Crystal record: TaNbCr4 (F-43m)

This crystal was modelled from TaCr2 (Fd-3m) by replacing 50% of the Ta by Nb in an ordered pattern.

How was it computed?
Structure relaxed by r2SCAN in the program VASP. Also run on that structure: revTPSS (VASP). Relaxed separately: PBEsol (VASP) and the machine-learned potential SevenNet-l3i5.

Computing times, on virtual CPUs of a shared AMD EPYC server
Method | k-points | One run
r2SCAN (VASP) | 9×9×9 | not given
r2SCAN (GPAW) | 9×9×9 | 2.1 min on 4 CPUs
PBEsol (VASP) | 9×9×9 | not given
revTPSS (VASP) | 9×9×9 | not given
OFR2 (VASP) | 9×9×9 | not given
SevenNet-l3i5 | n/a | under 1 s on 1 CPU
PBEsol+DMFT (w2dynamics) | 10×10×10 | not given
One run is the wall time to compute the 6-atom cell from scratch, at fixed geometry with those k-points, plus any analysis of its bands, orbitals and charges, which differs between methods. DMFT's k-points and times are for primitive cells, which can have fewer atoms, and one run covers its bands and all the iterations of its loop.

The properties listed below are for a state with no moment on Cr. The density of states is a broadened average over interpolated bands, and can be 20% or more from the value at the Fermi level itself.

Where are the atoms?
Cubic, F-43m (No. 216), with a = 6.890 Å
Cr 16e (0.125, 0.125, 0.875)
Nb 4c (1/4, 1/4, 1/4)
Ta 4b (0, 0, 1/2)

What does the calculation predict?
Method | Formation energy (eV/atom) | Volume per atom (Å³) | Bulk modulus (GPa) | Density of states within 0.4 eV of E_F (states/eV per atom)
r2SCAN | 0.111 | 13.63 | n/a | 0.99
PBEsol | −0.076 | 13.45 | n/a | 1.09
SevenNet-l3i5 | −0.143 | 13.98 | 225 | n/a
revTPSS | n/a | n/a | n/a | 1.07

It has no band gap in r2SCAN, and the states at the Fermi level are mainly Cr d. Dynamical mean-field theory (PBEsol+DMFT in w2dynamics; U = 4.5 eV and J = 0.7 eV on Cr d; U = 3 eV and J = 0.48 eV on Nb d) describes the paramagnet at 600 K. Such results depend on U and J. The paramagnet is a Fermi liquid. It has a mass enhancement of 1.2 and no large unscreened d moment.

What is known of its stability?
At 0 K, SevenNet-l3i5 finds no imaginary vibration in a supercell of 48 atoms. In r2SCAN it is unstable against its elements.